Relaxed structures: GdZnSi

Films of GdZnSi with (11-20) faces were cut to different thicknesses. Each has the bulk's composition, and bare surfaces. Indices refer to the conventional cell of the ordered crystal (P-6m2). The in-plane lattice was held at the bulk's, and all atoms relaxed.

The (11-20) surface of GdZnSi (P-6m2), 4.1 Å film, spin-polarized, relaxed in PBEsol (VASP):
6
Lattice="4.0226 0 0 0 7.0814 0 0 0 15.0444" pbc="T T F"
Zn 2.011 2.315 6.262
Si 2.011 7.007 6.651
Gd 0 4.841 6.784
Gd 0 1.3 8.26
Si 2.011 3.467 8.393
Zn 2.011 5.856 8.782

The (11-20) surface of GdZnSi (P-6m2), 6.1 Å film, spin-polarized, relaxed in PBEsol (VASP):
9
Lattice="4.0226 0 0 0 7.0814 0 0 0 17.0887" pbc="T T F"
Si 2.011 3.624 6.431
Zn 2.011 1.242 6.461
Gd 0 5.773 6.584
Gd 0 2.386 8.544
Zn 2.011 4.665 8.544
Si 2.011 7.077 8.544
Gd 0 5.773 10.504
Zn 2.011 1.242 10.628
Si 2.011 3.624 10.657

The (11-20) surface of GdZnSi (P-6m2), 8.2 Å film, spin-polarized, relaxed in PBEsol (VASP):
12
Lattice="4.0226 0 0 0 7.0814 0 0 0 19.1331" pbc="T T F"
Zn 2.011 1.248 6.393
Si 2.011 3.634 6.522
Gd 0 5.782 6.581
Gd 0 2.363 8.499
Si 2.011 7.057 8.473
Zn 2.011 4.702 8.628
Zn 2.011 1.161 10.505
Gd 0 5.904 10.634
Si 2.011 3.516 10.66
Si 2.011 0.093 12.611
Gd 0 2.242 12.552
Zn 2.011 4.788 12.74

The (11-20) surface of GdZnSi (P-6m2), 10.2 Å film, spin-polarized, relaxed in PBEsol (VASP):
15
Lattice="4.0226 0 0 0 7.0814 0 0 0 21.1774" pbc="T T F"
Zn 2.011 1.259 6.429
Si 2.011 3.64 6.464
Gd 0 5.775 6.569
Gd 0 2.369 8.511
Si 2.011 7.075 8.507
Zn 2.011 4.699 8.573
Zn 2.011 1.161 10.589
Si 2.011 3.511 10.589
Gd 0 5.888 10.589
Zn 2.011 4.699 12.604
Gd 0 2.369 12.667
Si 2.011 7.075 12.671
Gd 0 5.775 14.608
Zn 2.011 1.259 14.749
Si 2.011 3.64 14.714
